Relaxed structures: SnO

In SnO, every Sn atom was replaced by Ni, Zn or Pb. Each began in the structure of SnO, and the atoms and the lattice relaxed within its symmetry.

NiO (P4/nmm), spin-polarized, unstable to distortion according to a learned potential, relaxed in rev-vdW-DF2 (VASP):
{"group": "P4/nmm", "origin": 2, "cell": {"a": 3.718, "c": 2.999}, "sites": [["Ni", "2c", 0.25, 0.25, 0.1331], ["O", "2a", 0.25, 0.75, 0]]}

PbO (P4/nmm), held on the lattice of SnO, relaxed in rev-vdW-DF2 (VASP):
{"group": "P4/nmm", "origin": 2, "cell": {"a": 3.846, "c": 4.847}, "sites": [["O", "2a", 0.25, 0.75, 0], ["Pb", "2c", 0.25, 0.25, 0.2561]]}
